Eu3Co6Sn5 (Immm)

The starting structure is that of Dy3Co6Sn5 (Immm), with Dy replaced by Eu.

Method
VASP relaxed the atoms and the lattice in PBE+U, with PBE PAW potentials (Co, Sn_d, Eu), a 520 eV cutoff, Gaussian smearing of 0.1 eV, U = 6 eV on Eu f and 7×7×7 k-points along the computed cell's own vectors. The spins are collinear and spin–orbit coupling is left out, so no moment has an orbital part. An atom's moment is the part within a sphere round it, so the atoms' moments needn't add up to the cell's. In a test, such moments on V to Ni lay typically 0.2 to 0.4 μB from measured ordered moments. In a test, a search of spin orders like the one below ended with antiparallel spins for three in four known antiferromagnets, and with parallel ones for seven in eight ferromagnets.

Computing times, on virtual CPUs of a shared Intel Xeon server
Method | k-points | Work | Runs | Total CPU time
PBE+U (VASP) | 7×7×7 | 1 cell of 14 atoms, relaxed | 6 | 57 h
A total includes any relaxation, mostly from another method's geometry, and further runs for band edges, spin states, other properties or references, whose cells and meshes can differ.

The PBE+U formation energy is against the pure elements, each relaxed by the same method, and has no fitted corrections. In a test on known compounds, such values lay typically 0.05 eV per atom from measured enthalpies, and over 0.18 in one case of ten. It doesn't show whether the crystal is stable against other compounds.

Structure
The crystal is orthorhombic (Immm). Its 14-atom cell in JSON:
{"lattice_angstrom": [[4.2936, 0.0, 0.0], [-2.1468, 5.2405, 6.2772], [2.1468, -5.2405, 6.2772]], "species": ["Co", "Co", "Co", "Co", "Co", "Co", "Sn", "Sn", "Sn", "Sn", "Sn", "Eu", "Eu", "Eu"], "fractional": [[0.2822, 0.3812, 0.8167], [0.7178, 0.6188, 0.1833], [0.7178, 0.8167, 0.3812], [0.196, 0.696, 0.304], [0.804, 0.304, 0.696], [0.2822, 0.1833, 0.6188], [0.6748, 0.9967, 0.6471], [0.6748, 0.3529, 0.0033], [0.3252, 0.6471, 0.9967], [0.5, 0.5, 0.5], [0.3252, 0.0033, 0.3529], [0.0, 0.3072, 0.3072], [0.0, 0.6928, 0.6928], [0.0, 0.0, 0.0]]}

Spin moments in μB, in the same order of atoms:
PBE+U: −0.79 −0.79 −0.79 −1.41 −1.41 −0.79 0.02 0.02 0.02 0.02 0.02 6.73 6.73 6.76

Results
Property | Method and value
Net spin moment of the 14-atom cell | PBE+U gives 15.87 μB
Formation energy | PBE+U gives −0.216 eV/atom
Volume | PBE+U gives 20.18 Å³ per atom

In PBE+U the state given has antiparallel spins that don't cancel, and no gap or one of under 0.1 eV. Its spins started with sizes of 2.5 μB on Co and 7 μB on Eu. The crystal was first relaxed from a start with the spin of Eu opposed to those of the 3d metals, and two other patterns of signs were then tried at that geometry. The first state is the one given. The nearest other had parallel spins, with a net moment of 26.06 μB for this cell, and lay 14 meV per atom of Co or Eu above it. An order that wasn't tried may lie lower. The relaxation kept the symmetry of the atoms and their starting spins. Any distortions of under 0.02 Å were then averaged out.